PdCuIn (P3m1)

PdCuIn was modelled from AuCuIn (P3m1; itself made from Au by substitution) by replacing Au by Pd.

GPAW relaxed the cell in PBE, with GPAW's PBE PAW data sets, plane waves to 600 eV, Gaussian smearing of 0.1 eV. A copy was also relaxed with the machine-learned potential MACE-MPA-0.

Computing times, on virtual CPUs of a shared server
Method | k-points | One run
PBE (GPAW) | 9×9×11 | 61 s on 2 CPUs
r2SCAN (VASP) | 9×9×11 | not given
MACE-MPA-0 | n/a | under 1 s on 1 CPU
One run is the wall time to compute the 3-atom cell from scratch, at fixed geometry with those k-points, plus any analysis of its bands, orbitals and charges, which differs between methods.

A machine-learned potential finds that this structure, once disturbed, distorts and gains at least 68 meV per atom. The density of states is a broadened average over interpolated bands, and can be 20% or more from the value at the Fermi level itself. The Fermi velocity is from interpolated bands, which at times puts it 10 to 20% too low.

The crystal is trigonal (P3m1). Its primitive cell in POSCAR format:
PdCuIn
1.0
4.3715 0 0
-2.1857 3.7858 0
0 0 2.9586
Cu In Pd
1 1 1
Direct
0.6667 0.3333 0.6591
0.3333 0.6667 0.3761
0 0 0.9647

Property | PBE | MACE-MPA-0
Formation energy (eV/atom) | −0.208 | −0.217
Volume per atom (Å³) | 16.32 | 16.23
Density of states at E_F (states/eV per atom) | 0.36 | n/a
Mean Fermi velocity (10⁵ m/s) | 8.4 | n/a

It has no band gap in PBE.

At 0 K, MACE-MPA-0 finds almost no stiffness against one strain.